Relaxed structures: Ru2Al3

The amount of Ga in Ru2Al3 was varied, by putting it in place of one Al atom (next to 9 Al and 5 Ru) in cells of 25 and 10 atoms. In each cell the atoms and the lattice relaxed.

Ga substituting for Al (next to 9 Al and 5 Ru) in Ru2Al3 (I4/mmm), 6.67% Ga, relaxed in PBE (Quantum ESPRESSO):
{"group": "I4", "cell": {"a": 6.937, "c": 14.353}, "sites": [["Al", "2a", 0, 0, 0.0005], ["Al", "2a", 0, 0, 0.1942], ["Al", "8c", 0.0979, 0.2994, 0.3061], ["Al", "8c", 0.0994, 0.3003, 0.4999], ["Al", "8c", 0.0999, 0.2993, 0.6942], ["Ga", "2a", 0, 0, 0.8025], ["Ru", "2a", 0, 0, 0.3947], ["Ru", "2a", 0, 0, 0.6045], ["Ru", "8c", 0.0998, 0.2993, 0.8943], ["Ru", "8c", 0.1002, 0.3003, 0.1063]]}

Ga substituting for Al (next to 9 Al and 5 Ru) in Ru2Al3 (I4/mmm), 16.7% Ga, relaxed in PBE (Quantum ESPRESSO):
10
Lattice="-3.1045 3.1045 0 -3.1034 -3.1034 0 1.5523 -1.5523 7.1835" pbc="T T T"
Al -3.104 0.001 0.001
Al 0 0 0.001
Ru -1.552 -1.552 1.544
Ru -1.552 1.552 1.503
Al -3.104 0.001 2.789
Al 0 0 2.791
Al -1.552 -1.552 4.401
Ga -1.552 1.552 4.356
Ru -3.104 0.001 5.679
Ru 0 0 5.67
